Relaxed structures: WMo2VSe8

In WMo2VSe8, one Mo atom in 6 (site 2 of 2) was replaced by Ta or Bi. All runs used one cell of 36 atoms, in which the atoms and the lattice relaxed.

WMo2VSe8 (P3m1), spin-polarized, relaxed in BEEF-vdW (VASP):
{"group": "P3m1", "cell": {"a": 3.34, "c": 27.876}, "sites": [["Mo", "1a", 0, 0, 0.1258], ["Mo", "1c", "2/3", "1/3", 0.8752], ["Se", "1a", 0, 0, 0.3173], ["Se", "1a", 0, 0, 0.4326], ["Se", "1a", 0, 0, 0.8151], ["Se", "1a", 0, 0, 0.9352], ["Se", "1c", "2/3", "1/3", 0.0657], ["Se", "1c", "2/3", "1/3", 0.1859], ["Se", "1c", "2/3", "1/3", 0.5637], ["Se", "1c", "2/3", "1/3", 0.6845], ["V", "1c", "2/3", "1/3", 0.3749], ["W", "1a", 0, 0, 0.6241]]}

Ta substituting for Mo (site 2 of 2) in WMo2VSe8 (P3m1), 1 in 6, spin-polarized, relaxed in r2SCAN+rVV10 (our DFT code):
{"group": "P31m", "cell": {"a": 5.759, "c": 25.949}, "sites": [["Mo", "2b", "1/3", "2/3", 0.1258], ["Mo", "3c", 0, 0.3333, 0.8757], ["Se", "1a", 0, 0, 0.3134], ["Se", "1a", 0, 0, 0.4355], ["Se", "1a", 0, 0, 0.8121], ["Se", "1a", 0, 0, 0.9393], ["Se", "2b", "1/3", "2/3", 0.3135], ["Se", "2b", "1/3", "2/3", 0.4355], ["Se", "2b", "1/3", "2/3", 0.8121], ["Se", "2b", "1/3", "2/3", 0.9393], ["Se", "3c", 0, 0.3333, 0.6879], ["Se", "3c", 0, 0.3333, 0.5602], ["Se", "3c", 0, 0.3382, 0.0616], ["Se", "3c", 0, 0.3383, 0.19], ["Ta", "1a", 0, 0, 0.1258], ["V", "3c", 0, 0.3332, 0.3744], ["W", "1a", 0, 0, 0.624], ["W", "2b", "1/3", "2/3", 0.624]]}

Ta substituting for Mo (site 2 of 2) in WMo2VSe8 (P3m1), 1 in 6, spin-polarized, relaxed in rVV10 (our DFT code):
{"group": "P31m", "cell": {"a": 5.843, "c": 26.014}, "sites": [["Mo", "2b", "1/3", "2/3", 0.1261], ["Mo", "3c", 0, 0.3333, 0.8754], ["Se", "1a", 0, 0, 0.3129], ["Se", "1a", 0, 0, 0.4365], ["Se", "1a", 0, 0, 0.8108], ["Se", "1a", 0, 0, 0.94], ["Se", "2b", "1/3", "2/3", 0.3129], ["Se", "2b", "1/3", "2/3", 0.4365], ["Se", "2b", "1/3", "2/3", 0.8108], ["Se", "2b", "1/3", "2/3", 0.9399], ["Se", "3c", 0, 0.3333, 0.6888], ["Se", "3c", 0, 0.3333, 0.559], ["Se", "3c", 0, 0.3381, 0.0608], ["Se", "3c", 0, 0.3382, 0.1913], ["Ta", "1a", 0, 0, 0.1261], ["V", "3c", 0, 0.3332, 0.3747], ["W", "1a", 0, 0, 0.6239], ["W", "2b", "1/3", "2/3", 0.6239]]}

Ta substituting for Mo (site 2 of 2) in WMo2VSe8 (P3m1), 1 in 6, spin-polarized, relaxed in BEEF-vdW (VASP):
{"group": "P31m", "cell": {"a": 5.808, "c": 27.655}, "sites": [["Mo", "2b", "1/3", "2/3", 0.1256], ["Mo", "3c", 0, 0.3333, 0.8763], ["Se", "1a", 0, 0, 0.3165], ["Se", "1a", 0, 0, 0.4325], ["Se", "1a", 0, 0, 0.8159], ["Se", "1a", 0, 0, 0.9367], ["Se", "2b", "1/3", "2/3", 0.3166], ["Se", "2b", "1/3", "2/3", 0.4325], ["Se", "2b", "1/3", "2/3", 0.8159], ["Se", "2b", "1/3", "2/3", 0.9366], ["Se", "3c", 0, 0.3333, 0.6842], ["Se", "3c", 0, 0.3333, 0.5629], ["Se", "3c", 0, 0.3383, 0.0646], ["Se", "3c", 0, 0.3384, 0.1867], ["Ta", "1a", 0, 0, 0.1257], ["V", "3c", 0, 0.3332, 0.3745], ["W", "1a", 0, 0, 0.6236], ["W", "2b", "1/3", "2/3", 0.6236]]}

Bi substituting for Mo (site 2 of 2) in WMo2VSe8 (P3m1), 1 in 6, spin-polarized, relaxed in r2SCAN+rVV10 (our DFT code):
{"group": "P31m", "cell": {"a": 5.85, "c": 25.929}, "sites": [["Bi", "1a", 0, 0, 0.1262], ["Mo", "2b", "1/3", "2/3", 0.1258], ["Mo", "3c", 0, 0.3331, 0.8742], ["Se", "1a", 0, 0, 0.3148], ["Se", "1a", 0, 0, 0.4363], ["Se", "1a", 0, 0, 0.8113], ["Se", "1a", 0, 0, 0.9375], ["Se", "2b", "1/3", "2/3", 0.3154], ["Se", "2b", "1/3", "2/3", 0.4363], ["Se", "2b", "1/3", "2/3", 0.8112], ["Se", "2b", "1/3", "2/3", 0.9371], ["Se", "3c", 0, "1/3", 0.6872], ["Se", "3c", 0, 0.3333, 0.5609], ["Se", "3c", 0, 0.3787, 0.0591], ["Se", "3c", 0, 0.3798, 0.1927], ["V", "3c", 0, 0.333, 0.3758], ["W", "1a", 0, 0, 0.6241], ["W", "2b", "1/3", "2/3", 0.6241]]}

Bi substituting for Mo (site 2 of 2) in WMo2VSe8 (P3m1), 1 in 6, spin-polarized, relaxed in rVV10 (our DFT code):
{"group": "P31m", "cell": {"a": 5.937, "c": 25.962}, "sites": [["Bi", "1a", 0, 0, 0.1266], ["Mo", "2b", "1/3", "2/3", 0.1264], ["Mo", "3c", 0, 0.333, 0.8741], ["Se", "1a", 0, 0, 0.314], ["Se", "1a", 0, 0, 0.4372], ["Se", "1a", 0, 0, 0.81], ["Se", "1a", 0, 0, 0.9385], ["Se", "2b", "1/3", "2/3", 0.3148], ["Se", "2b", "1/3", "2/3", 0.4372], ["Se", "2b", "1/3", "2/3", 0.81], ["Se", "2b", "1/3", "2/3", 0.9379], ["Se", "3c", 0, 0.3333, 0.688], ["Se", "3c", 0, 0.3334, 0.5594], ["Se", "3c", 0, 0.3804, 0.0582], ["Se", "3c", 0, 0.3814, 0.1946], ["V", "3c", 0, 0.3329, 0.3759], ["W", "1a", 0, 0, 0.6237], ["W", "2b", "1/3", "2/3", 0.6237]]}

Bi substituting for Mo (site 2 of 2) in WMo2VSe8 (P3m1), 1 in 6, spin-polarized, relaxed in BEEF-vdW (VASP):
{"group": "P31m", "cell": {"a": 5.904, "c": 27.626}, "sites": [["Bi", "1a", 0, 0, 0.1266], ["Mo", "2b", "1/3", "2/3", 0.1265], ["Mo", "3c", 0, 0.3332, 0.8753], ["Se", "1a", 0, 0, 0.3171], ["Se", "1a", 0, 0, 0.4324], ["Se", "1a", 0, 0, 0.8155], ["Se", "1a", 0, 0, 0.9353], ["Se", "2b", "1/3", "2/3", 0.3175], ["Se", "2b", "1/3", "2/3", 0.4324], ["Se", "2b", "1/3", "2/3", 0.8155], ["Se", "2b", "1/3", "2/3", 0.935], ["Se", "3c", 0, 0.3333, 0.6834], ["Se", "3c", 0, 0.3333, 0.5633], ["Se", "3c", 0, 0.3812, 0.0628], ["Se", "3c", 0, 0.3819, 0.1901], ["V", "3c", 0, 0.333, 0.3749], ["W", "1a", 0, 0, 0.6233], ["W", "2b", "1/3", "2/3", 0.6233]]}
